Ag3BrI2 (Imm2)

The starting structure is a calculated one from the Alexandria database (agm003416112).

How was it computed?
PBEsol: plane-wave DFT (VASP), gave the structure
HSE06: hybrid DFT (VASP), at the PBEsol geometry
PET-OMAD-S: machine-learned potential, relaxed for itself
r2SCAN: meta-GGA DFT (VASP), relaxed for itself

Computing times, on virtual CPUs of a shared Intel Xeon server
Method | k-points | One run
PBEsol (VASP) | 6×6×6 | not given
r2SCAN (VASP) | 6×6×6 | not given
TASK (GPAW) | 6×6×6 | 6.9 min on 4 CPUs
HSEsol (VASP) | 4×4×4 | not given
HSE06 (VASP) | 4×4×4 | not given
PET-OMAD-S | n/a | under 1 s on 1 CPU
One run is the wall time to compute the 6-atom cell from scratch, at fixed geometry with those k-points, plus any analysis of its bands, orbitals and charges, which differs between methods. Semilocal runs correct the energies, forces and stresses of HSEsol (VASP) and HSE06 (VASP) for a coarse k-mesh, and a single run's time leaves them out.

Spin-orbit coupling is left out of the properties listed below, though the crystal holds I. The formation energy's elemental references include the Br2 molecule and the I2 molecule. The HSE06 k-mesh is coarse, which can put its gap about 0.05 eV off.

Where are the atoms?
The crystal is orthorhombic (Imm2). Its primitive cell in fractional coordinates:
a, b, c = 4.504, 6.304, 7.779 Å; α, β, γ = 66.1°, 106.83°, 90°
Br 0.5 0.7645 0
Ag 0 0.9979 0
Ag 0.6635 0.3583 0.327
Ag 0.3365 0.6854 0.673
I 0.8356 0.4279 0.6712
I 0.1644 0.0991 0.3288

What is known of its stability?
At 0 K, PBEsol finds a vibration that is very soft or unstable, though local-orbital PBEsol in the program SIESTA finds no imaginary vibration at the zone centre.

What does the calculation predict?
Property | PBEsol | HSE06 | PET-OMAD-S | r2SCAN
Band gap (eV) | 1.06 | 2.38 | n/a | 1.65
Formation energy (eV/atom) | −0.361 | n/a | −0.319 | −0.453
Volume per atom (Å³) | 31.92 | n/a | 32.10 | 33.69
Bulk modulus (GPa) | 35 | n/a | 32 | 30
Harmonic-mean electron mass (m_e) | 0.158 | 0.220 | n/a | 0.214
Harmonic-mean hole mass (m_e) | 0.40 | 0.52 | n/a | 0.55

In PBEsol the gap is direct; the valence edge is mainly Ag d and I p; the conduction edge is mainly Ag s and I s. The tight-binding model GFN1-xTB disagrees on the harmonic-mean electron mass, giving 0.438 m_e.